Relaxed structures: MgNiO2

In MgNiO2, every Ni atom was replaced by Co, Cu or Pt. Each began in the structure of MgNiO2, and the atoms and the lattice relaxed within its symmetry.

MgCoO2 (R-3m), spin-polarized, relaxed in PBE (VASP):
{"group": "R-3m", "cell": {"a": 2.977, "c": 14.863}, "sites": [["Co", "3a", 0, 0, 0], ["Mg", "3b", 0, 0, 0.5], ["O", "6c", 0, 0, 0.2469]]}

MgPtO2 (R-3m), unstable to distortion according to a learned potential, relaxed in PBE (VASP):
{"group": "R-3m", "cell": {"a": 3.124, "c": 15.734}, "sites": [["Mg", "3b", 0, 0, 0.5], ["O", "6c", 0, 0, 0.2365], ["Pt", "3a", 0, 0, 0]]}

MgPtO2 (R-3m), held on the lattice of MgNiO2, relaxed in PBE (VASP):
{"group": "R-3m", "cell": {"a": 3.012, "c": 14.423}, "sites": [["Mg", "3b", 0, 0, 0.5], ["O", "6c", 0, 0, 0.235], ["Pt", "3a", 0, 0, 0]]}
